Relaxed structures: Mg7In

The amount of Sn in Mg7In was varied, by putting it in place of one Mg atom (site 2 of 3) in cells of 72, 48 and 24 atoms. In each cell the atoms and the lattice relaxed.

Mg7In (P-6m2), relaxed in TPSS (VASP):
{"group": "P-6m2", "cell": {"a": 6.411, "c": 5.101}, "sites": [["In", "1b", 0, 0, 0.5], ["Mg", "1e", "2/3", "1/3", 0], ["Mg", "3j", 0.1684, 0.3368, 0], ["Mg", "3k", 0.5006, 0.0011, 0.5]]}

Mg7In (P-6m2), relaxed in HSE06 (our DFT code):
{"group": "P-6m2", "cell": {"a": 6.435, "c": 5.091}, "sites": [["In", "1b", 0, 0, 0.5], ["Mg", "1e", "2/3", "1/3", 0], ["Mg", "3j", 0.1686, 0.3371, 0], ["Mg", "3k", 0.5008, 0.0017, 0.5]]}

Mg7In (P-6m2), relaxed in LDA (CP2K):
{"group": "P-6m2", "cell": {"a": 6.368, "c": 5.069}, "sites": [["In", "1b", 0, 0, 0.5], ["Mg", "1e", "2/3", "1/3", 0], ["Mg", "3j", 0.1673, 0.3346, 0], ["Mg", "3k", 0.5005, 0.001, 0.5]]}

Sn substituting for Mg (site 2 of 3) in Mg7In (P-6m2), 1.59% Sn, relaxed in r2SCAN (our DFT code):
72
Lattice="-0.0116 10.8822 5.2482 -9.4301 -5.431 5.2482 9.4643 -5.4642 5.2758" pbc="T T T"
In -3.156 -1.81 2.626
Mg 0.009 -1.793 2.625
In 3.157 -1.798 2.632
Mg -1.58 0.903 2.647
Mg 1.568 0.918 2.657
In -0.044 3.65 2.777
Mg 6.324 -5.438 5.272
Sn -7.778 -2.76 5.262
Mg -4.684 -2.741 5.254
Mg -1.551 -2.719 5.255
Mg 1.589 -2.717 5.258
Mg 4.751 -2.734 5.269
Mg -3.163 -0.004 5.255
Mg 0.002 -0.003 5.267
Mg 3.164 -0.006 5.269
Mg -1.601 2.708 5.295
Mg 1.582 2.712 5.282
Mg 4.726 2.701 5.269
Mg 3.143 5.438 5.267
Mg -0.007 5.471 5.295
In -0.014 -7.242 7.749
Mg -3.121 -7.258 7.888
Mg 3.148 -7.267 7.874
Mg 4.724 -4.568 7.903
Mg -4.682 -4.547 7.898
Mg -1.554 -4.543 7.888
Mg 1.592 -4.55 7.877
Mg -6.301 -1.81 7.905
In -3.155 -1.828 7.88
Mg 0.012 -1.824 7.887
In 3.167 -1.844 7.897
Mg 6.314 -1.84 7.894
Mg -7.863 0.924 7.895
Mg -4.734 0.896 7.873
Mg -1.573 0.881 7.877
Mg 1.581 0.884 7.886
Mg 4.75 0.883 7.891
Mg 7.889 0.89 7.894
In -6.301 3.645 7.874
Mg -3.163 3.637 7.878
In -0.002 3.626 7.877
Mg 3.164 3.627 7.886
In 6.32 3.617 7.897
Mg -4.716 6.348 7.857
Mg 4.725 6.34 7.887
Mg -1.592 6.359 7.878
Mg 1.59 6.36 7.877
Mg 0.035 -10.881 10.526
Mg -1.493 -8.178 10.519
Mg -3.099 -5.461 10.518
Mg 0.057 -5.493 10.519
Mg 3.162 -5.465 10.526
Mg 1.581 -2.751 10.52
Mg -1.548 -2.741 10.517
Mg 4.737 -2.738 10.527
Mg -3.143 -0.011 10.506
Mg 0.01 -0.015 10.501
Mg 3.159 -0.012 10.512
Mg 6.318 -0.022 10.516
Mg -7.868 2.748 10.503
Mg -4.711 2.71 10.503
Mg -1.588 2.707 10.466
Mg 1.591 2.707 10.485
Mg 4.729 2.708 10.512
Mg 7.879 2.705 10.527
Mg -6.259 5.434 10.502
Mg -3.133 5.434 10.502
Mg 3.157 5.437 10.501
Mg 0.001 5.46 10.466
Mg -1.554 0.903 13.126
Mg 1.577 0.914 13.122
Mg 0.027 -1.8 13.151

Sn substituting for Mg (site 2 of 3) in Mg7In (P-6m2), 1.59% Sn, relaxed in PBEsol (our DFT code):
72
Lattice="-0.0113 10.8486 5.2482 -9.4008 -5.4145 5.2482 9.4408 -5.4507 5.2832" pbc="T T T"
In -3.145 -1.807 2.626
Mg 0.009 -1.789 2.625
In 3.15 -1.793 2.635
Mg -1.572 0.899 2.645
Mg 1.564 0.913 2.654
In -0.035 3.635 2.761
Mg 6.307 -5.43 5.279
Sn -7.769 -2.743 5.258
Mg -4.669 -2.732 5.256
Mg -1.547 -2.713 5.257
Mg 1.59 -2.711 5.262
Mg 4.736 -2.726 5.273
Mg -3.151 -0.008 5.256
Mg 0.005 -0.004 5.268
Mg 3.156 -0.01 5.272
Mg -1.59 2.701 5.291
Mg 1.579 2.703 5.282
Mg 4.716 2.693 5.272
Mg -0.004 5.448 5.291
Mg 3.136 5.419 5.268
In -0.004 -7.226 7.769
Mg -3.109 -7.236 7.892
Mg 3.145 -7.247 7.883
Mg 4.716 -4.555 7.91
Mg -4.667 -4.533 7.901
Mg -1.548 -4.531 7.892
Mg 1.593 -4.54 7.887
Mg -6.28 -1.805 7.902
In -3.144 -1.825 7.883
Mg 0.014 -1.82 7.892
In 3.161 -1.84 7.903
Mg 6.3 -1.835 7.901
Mg -7.836 0.918 7.893
Mg -4.717 0.893 7.873
Mg -1.565 0.878 7.88
Mg 1.579 0.88 7.89
Mg 4.739 0.878 7.895
Mg 7.869 0.883 7.901
In -6.279 3.634 7.875
Mg -3.149 3.625 7.879
In 0.001 3.613 7.879
Mg 3.157 3.614 7.89
In 6.304 3.603 7.903
Mg -4.702 6.329 7.862
Mg -1.584 6.336 7.879
Mg 1.587 6.337 7.88
Mg 4.713 6.319 7.892
Mg 0.038 -10.855 10.533
Mg -1.489 -8.156 10.526
Mg 0.059 -5.475 10.526
Mg -3.087 -5.446 10.522
Mg 3.16 -5.448 10.533
Mg -1.542 -2.732 10.522
Mg 1.585 -2.741 10.527
Mg 4.727 -2.733 10.534
Mg -3.128 -0.015 10.511
Mg 0.014 -0.016 10.507
Mg 3.155 -0.016 10.518
Mg 6.303 -0.025 10.525
Mg -7.84 2.739 10.504
Mg -4.695 2.702 10.505
Mg -1.576 2.699 10.475
Mg 1.589 2.697 10.492
Mg 4.721 2.697 10.518
Mg 7.86 2.693 10.534
Mg -6.239 5.416 10.504
Mg -3.122 5.417 10.505
Mg 0.004 5.437 10.475
Mg 3.151 5.416 10.507
Mg -1.543 0.897 13.136
Mg 1.577 0.906 13.131
Mg 0.032 -1.8 13.158

Sn substituting for Mg (site 2 of 3) in Mg7In (P-6m2), 1.59% Sn, relaxed in HSE06 (our DFT code):
72
Lattice="-0.0111 10.9064 5.3027 -9.4508 -5.4436 5.3027 9.4808 -5.4738 5.326" pbc="T T T"
Mg 0.007 -1.794 2.649
In -3.166 -1.816 2.653
In 3.163 -1.796 2.655
Mg -1.583 0.904 2.675
Mg 1.57 0.92 2.688
In -0.036 3.654 2.811
Mg 6.332 -5.451 5.323
Mg 9.475 -5.46 5.329
Sn -7.811 -2.757 5.323
Mg -4.695 -2.752 5.309
Mg -1.555 -2.727 5.305
Mg 1.592 -2.722 5.309
Mg 4.756 -2.738 5.32
Mg -3.173 -0.007 5.308
Mg 0 -0.004 5.324
Mg 3.171 -0.007 5.324
Mg -1.605 2.713 5.349
Mg 1.589 2.716 5.34
Mg 4.738 2.708 5.324
Mg -3.152 5.453 5.298
Mg -0.005 5.483 5.349
Mg 3.15 5.452 5.324
In -0.01 -7.261 7.821
Mg 3.149 -7.28 7.948
Mg -4.727 6.362 7.939
Mg -3.13 -7.272 7.968
Mg -4.692 -4.557 7.982
Mg -1.56 -4.554 7.968
Mg 1.594 -4.56 7.958
Mg 4.728 -4.576 7.982
Mg -6.316 -1.813 7.991
In -3.167 -1.834 7.958
Mg 0.008 -1.828 7.966
In 3.172 -1.848 7.977
Mg 6.325 -1.84 7.973
Mg -7.878 0.926 7.978
Mg -4.748 0.898 7.952
Mg -1.579 0.881 7.955
Mg 1.58 0.884 7.965
Mg 4.76 0.885 7.97
Mg 7.903 0.892 7.973
Mg -3.172 3.646 7.958
In -0.005 3.636 7.952
Mg 3.172 3.64 7.965
In 6.333 3.627 7.977
In -6.314 3.656 7.955
Mg -1.597 6.374 7.958
Mg 1.594 6.377 7.955
Mg 4.734 6.357 7.966
Mg -1.507 -8.199 10.626
Mg -3.106 -5.473 10.626
Mg 0.054 -5.496 10.626
Mg 3.162 -5.469 10.632
Mg 1.582 -2.751 10.626
Mg -1.555 -2.743 10.623
Mg 4.744 -2.74 10.632
Mg -3.15 -0.011 10.612
Mg 0.006 -0.013 10.605
Mg 3.164 -0.01 10.615
Mg -4.72 2.716 10.607
Mg -1.593 2.713 10.569
Mg 1.595 2.713 10.584
Mg 4.737 2.715 10.615
Mg 7.892 2.711 10.632
Mg -7.884 2.757 10.61
Mg -6.269 5.449 10.612
Mg -3.138 5.445 10.61
Mg 0 5.473 10.569
Mg 3.161 5.451 10.605
Mg 0.023 -1.8 13.285
Mg -1.558 0.906 13.26
Mg 1.575 0.919 13.251

Sn substituting for Mg (site 2 of 3) in Mg7In (P-6m2), 2.38% Sn, relaxed in r2SCAN (our DFT code):
{"group": "Amm2", "cell": {"a": 10.256, "b": 18.978, "c": 11.104}, "sites": [["In", "4c", 0.257, 0, 0.6609], ["In", "8f", 0.2501, 0.1667, 0.1661], ["Mg", "2a", 0, 0, 0.3373], ["Mg", "2b", 0.5, 0, 0.3348], ["Mg", "2b", 0.5, 0, 0.8315], ["Mg", "4c", 0.2507, 0, 0.1694], ["Mg", "4d", 0, 0.0827, 0.5879], ["Mg", "4d", 0, 0.0832, 0.0884], ["Mg", "4d", 0, 0.1662, 0.8326], ["Mg", "4d", 0, 0.1666, 0.336], ["Mg", "4d", 0, 0.2498, 0.5826], ["Mg", "4e", 0.5, 0.0827, 0.0811], ["Mg", "4e", 0.5, 0.0851, 0.5789], ["Mg", "4e", 0.5, 0.1666, 0.8316], ["Mg", "4e", 0.5, 0.1667, 0.3318], ["Mg", "4e", 0.5, 0.2497, 0.0803], ["Mg", "8f", 0.2495, 0.0839, 0.4166], ["Mg", "8f", 0.2498, 0.2493, 0.916], ["Mg", "8f", 0.2503, 0.1671, 0.6662], ["Mg", "8f", 0.2509, 0.083, 0.9163], ["Sn", "2a", 0, 0, 0.8487]]}

Sn substituting for Mg (site 2 of 3) in Mg7In (P-6m2), 2.38% Sn, relaxed in PBEsol (our DFT code):
{"group": "Amm2", "cell": {"a": 10.214, "b": 18.952, "c": 11.116}, "sites": [["In", "4c", 0.2556, 0, 0.6615], ["In", "8f", 0.2503, 0.1669, 0.166], ["Mg", "2a", 0, 0, 0.3371], ["Mg", "2b", 0.5, 0, 0.3346], ["Mg", "2b", 0.5, 0, 0.8318], ["Mg", "4c", 0.2507, 0, 0.1694], ["Mg", "4d", 0, 0.0828, 0.5874], ["Mg", "4d", 0, 0.0832, 0.0881], ["Mg", "4d", 0, 0.1664, 0.8325], ["Mg", "4d", 0, 0.1666, 0.3357], ["Mg", "4d", 0, 0.2499, 0.5825], ["Mg", "4e", 0.5, 0.0828, 0.0812], ["Mg", "4e", 0.5, 0.085, 0.5788], ["Mg", "4e", 0.5, 0.1666, 0.8316], ["Mg", "4e", 0.5, 0.1667, 0.3318], ["Mg", "4e", 0.5, 0.2497, 0.0804], ["Mg", "8f", 0.2497, 0.0838, 0.4164], ["Mg", "8f", 0.2498, 0.2494, 0.9161], ["Mg", "8f", 0.2502, 0.1671, 0.6665], ["Mg", "8f", 0.2508, 0.0831, 0.9164], ["Sn", "2a", 0, 0, 0.8483]]}

Sn substituting for Mg (site 2 of 3) in Mg7In (P-6m2), 2.38% Sn, relaxed in HSE06 (our DFT code):
{"group": "Amm2", "cell": {"a": 10.262, "b": 19.02, "c": 11.238}, "sites": [["In", "4c", 0.2556, 0, 0.0056], ["In", "8f", 0.2502, 0.1669, 0.5008], ["Mg", "2a", 0, 0, 0.3289], ["Mg", "2b", 0.5, 0, 0.3315], ["Mg", "2b", 0.5, 0, 0.8349], ["Mg", "4c", 0.251, 0, 0.4961], ["Mg", "4d", 0, 0.0828, 0.0796], ["Mg", "4d", 0, 0.0829, 0.5776], ["Mg", "4d", 0, 0.1661, 0.8349], ["Mg", "4d", 0, 0.1665, 0.3307], ["Mg", "4d", 0, 0.2499, 0.0848], ["Mg", "4e", 0.5, 0.0826, 0.5859], ["Mg", "4e", 0.5, 0.0852, 0.0884], ["Mg", "4e", 0.5, 0.1666, 0.8353], ["Mg", "4e", 0.5, 0.1666, 0.3349], ["Mg", "4e", 0.5, 0.2498, 0.5868], ["Mg", "8f", 0.2495, 0.2493, 0.7507], ["Mg", "8f", 0.2498, 0.0838, 0.2502], ["Mg", "8f", 0.2502, 0.167, 0.0002], ["Mg", "8f", 0.251, 0.083, 0.7499], ["Sn", "2a", 0, 0, 0.8157]]}

Sn substituting for Mg (site 2 of 3) in Mg7In (P-6m2), 4.76% Sn, relaxed in r2SCAN (our DFT code):
24
Lattice="-3.2001 5.5156 5.1834 -3.1476 -5.4518 5.1486 6.3767 -0.0135 5.1834" pbc="T T T"
Mg -0.015 -1.789 2.559
Mg 1.552 0.925 2.613
Mg 3.187 0.04 5.145
Sn -1.467 -2.777 5.16
Mg -3.144 -0.005 5.17
Mg -0.001 0.01 5.178
Mg -1.632 2.752 5.21
In 3.139 -1.787 7.652
Mg 0.012 -1.816 7.77
Mg -1.567 0.931 7.764
Mg 1.593 0.923 7.767
Mg 4.765 0.928 7.769
In -0.016 3.689 7.769
In -3.22 -1.744 7.852
Mg 3.23 -5.453 10.326
Mg -1.54 -2.702 10.343
Mg 1.671 -2.723 10.334
Mg 0.041 0.021 10.344
Mg -1.576 2.768 10.311
Mg 1.608 2.752 10.344
Mg -3.146 0.048 10.377
Mg 0.036 -1.775 12.921
Mg -1.551 0.959 12.923
Mg 1.618 0.965 12.917

Sn substituting for Mg (site 2 of 3) in Mg7In (P-6m2), 4.76% Sn, relaxed in PBEsol (our DFT code):
24
Lattice="-3.1982 5.5067 5.1776 -3.138 -5.4352 5.1393 6.368 -0.0164 5.1776" pbc="T T T"
Mg -0.009 -1.787 2.557
Mg 1.554 0.919 2.608
Mg 3.18 0.033 5.143
Sn -1.479 -2.757 5.152
Mg -3.141 0.005 5.16
Mg -0.002 0.015 5.169
Mg -1.626 2.754 5.2
In 3.144 -1.788 7.657
Mg 0.018 -1.807 7.756
In -3.206 -1.739 7.825
Mg -1.565 0.932 7.751
Mg 1.594 0.923 7.757
Mg 4.766 0.921 7.76
In -0.013 3.68 7.76
Mg 3.227 -5.439 10.313
Mg -1.537 -2.69 10.326
Mg 1.666 -2.715 10.321
Mg 0.045 0.023 10.33
Mg 1.604 2.749 10.333
Mg -1.576 2.766 10.303
Mg -3.141 0.055 10.356
Mg 0.04 -1.769 12.902
Mg -1.547 0.963 12.908
Mg 1.616 0.962 12.903

Sn substituting for Mg (site 2 of 3) in Mg7In (P-6m2), 4.76% Sn, relaxed in TPSS (VASP):
24
Lattice="-3.2044 5.5406 5.2052 -3.1566 -5.4674 5.1577 6.4005 -0.0048 5.2052" pbc="T T T"
Mg -0.006 -1.797 2.564
Mg 1.566 0.926 2.625
Sn -1.494 -2.767 5.174
Mg -3.158 0.015 5.182
Mg 0.006 0.023 5.196
Mg 3.2 0.043 5.171
Mg -1.628 2.771 5.223
In 3.163 -1.789 7.696
Mg 0.022 -1.809 7.796
Mg -1.571 0.943 7.788
Mg 1.606 0.939 7.796
Mg 4.794 0.938 7.8
In -0.005 3.708 7.8
In -3.217 -1.749 7.856
Mg 3.24 -5.466 10.356
Mg -1.538 -2.702 10.372
Mg 1.665 -2.722 10.37
Mg 0.048 0.033 10.379
Mg -3.149 0.059 10.404
Mg -1.573 2.789 10.354
Mg 1.623 2.774 10.386
Mg 0.042 -1.769 12.961
Mg -1.55 0.98 12.97
Mg 1.63 0.977 12.962

Sn substituting for Mg (site 2 of 3) in Mg7In (P-6m2), 4.76% Sn, relaxed in HSE06 (our DFT code):
24
Lattice="-3.2299 5.5455 5.2106 -3.1516 -5.4587 5.1672 6.4175 -0.0244 5.2106" pbc="T T T"
Mg -0.008 -1.794 2.567
Mg 1.562 0.925 2.629
Sn -1.472 -2.775 5.182
Mg -3.162 0.016 5.191
Mg -0.004 0.017 5.202
Mg 3.201 0.037 5.172
Mg -1.649 2.776 5.235
In 3.17 -1.799 7.697
Mg 0.025 -1.815 7.807
Mg -1.571 0.942 7.798
Mg 1.606 0.928 7.805
Mg 4.8 0.923 7.809
In -0.022 3.707 7.809
In -3.227 -1.738 7.876
Mg 3.261 -5.467 10.371
Mg -1.538 -2.699 10.386
Mg 1.683 -2.732 10.383
Mg 0.049 0.027 10.392
Mg -3.159 0.069 10.424
Mg -1.591 2.784 10.361
Mg 1.617 2.764 10.398
Mg 0.047 -1.772 12.98
Mg -1.553 0.973 12.986
Mg 1.633 0.969 12.978
